Magnetic moments of NaCdCoF6 (P321)

The starting structure is that of LiMnVF6 (P321), with V replaced by Co, Mn replaced by Cd, and Li replaced by Na.

Method
VASP relaxed the atoms and the lattice in PBE+U, with PBE PAW potentials (F, Na_pv, Co, Cd), a 520 eV cutoff, Gaussian smearing of 0.05 eV, U = 3.32 eV on Co d and 3×3×5 k-points along the computed cell's own vectors. r2SCAN was run once at that geometry, with no U, from the same starting spins. The spins are collinear and spin–orbit coupling is left out, so no moment has an orbital part. An atom's moment is the part within a sphere round it, so the atoms' moments needn't add up to the cell's. In a test, such moments on V to Ni lay typically 0.2 to 0.4 μB from measured ordered moments. In a test, a search of spin orders like the one below ended with antiparallel spins for three in four known antiferromagnets, and with parallel ones for seven in eight ferromagnets.

Computing times, on virtual CPUs of a shared server
Method | k-points | Work | Runs | Total CPU time
PBE+U (VASP) | 3×3×5 | 1 cell of 27 atoms, relaxed | 11 | 7.1 h
r2SCAN (VASP) | 3×3×5 | 1 cell of 27 atoms, fixed geometry | 1 | 17 h
A total includes any relaxation, mostly from another method's geometry, and further runs for band edges, spin states, other properties or references, whose cells and meshes can differ.

The PBE+U formation energy is against the pure elements, each relaxed by the same method but with no U on Co. It includes the fitted corrections of Wang et al. (2021) that the Materials Project uses: −0.462 eV for each F and −1.638 eV for each Co. In a test on known compounds, such values lay typically 0.05 eV per atom from measured enthalpies, and over 0.18 in one case of ten. It doesn't show whether the crystal is stable against other compounds.

Structure
The crystal is trigonal (P321). Its 27-atom cell in fractional coordinates:
a, b, c = 9.367, 9.367, 4.818 Å; α, β, γ = 90°, 90°, 120°
F 0.515 0.0947 0.7248
F 0.5797 0.485 0.7248
F 0.9053 0.4203 0.7248
F 0.4203 0.9053 0.2752
F 0.485 0.5797 0.2752
F 0.0947 0.515 0.2752
F 0.2189 0.7986 0.7281
F 0.5797 0.7811 0.7281
F 0.2014 0.4203 0.7281
F 0.4203 0.2014 0.2719
F 0.7811 0.5797 0.2719
F 0.7986 0.2189 0.2719
F 0.2366 0.1078 0.7401
F 0.8712 0.7634 0.7401
F 0.8922 0.1288 0.7401
F 0.1288 0.8922 0.2599
F 0.7634 0.8712 0.2599
F 0.1078 0.2366 0.2599
Na 0 0 0
Na 0.3333 0.6667 0.5103
Na 0.6667 0.3333 0.4897
Co 0.6861 0.6861 0.5
Co 0 0.3139 0.5
Co 0.3139 0 0.5
Cd 0.3545 0.3545 0
Cd 0 0.6455 0
Cd 0.6455 0 0

Spin moments in μB, in the same order of atoms:
PBE+U: −0.10 0.10 0.10 −0.10 0.10 0.10 −0.08 0.09 0.09 −0.08 0.09 0.09 −0.12 0.13 0.13 −0.12 0.13 0.13 0.00 0.00 0.00 3.26 3.26 −3.26 0.01 0.01 0.01
r2SCAN: −0.10 0.10 0.10 −0.10 0.10 0.10 −0.09 0.09 0.09 −0.09 0.09 0.09 −0.14 0.14 0.14 −0.14 0.14 0.14 0.00 0.00 0.00 3.24 3.24 −3.23 0.01 0.01 0.00

Results
Property | Method and value
Net spin moment of the 27-atom cell | PBE+U gives 4.00 μB, r2SCAN gives 4.00 μB
Formation energy | PBE+U gives −2.488 eV/atom
Volume | PBE+U gives 13.56 Å³ per atom

In PBE+U the state given has antiparallel spins that don't cancel, and a gap at the computed k-points. Its spins started with sizes of 4 μB on Co. The crystal was first relaxed from a start with parallel spins, and one other pattern of signs was then tried at that geometry. That lay 2 meV per atom of Co below the first state, so it was relaxed in its turn and is the one given. The first had parallel spins, with a net moment of 12.00 μB for this cell. So small a difference leaves the true order open. The same was done from low starting moments on Co, which ended 57 meV per atom higher, with no moment on Co. The relaxation kept the symmetry of the atoms and their starting spins. Any distortions of under 0.02 Å were then averaged out.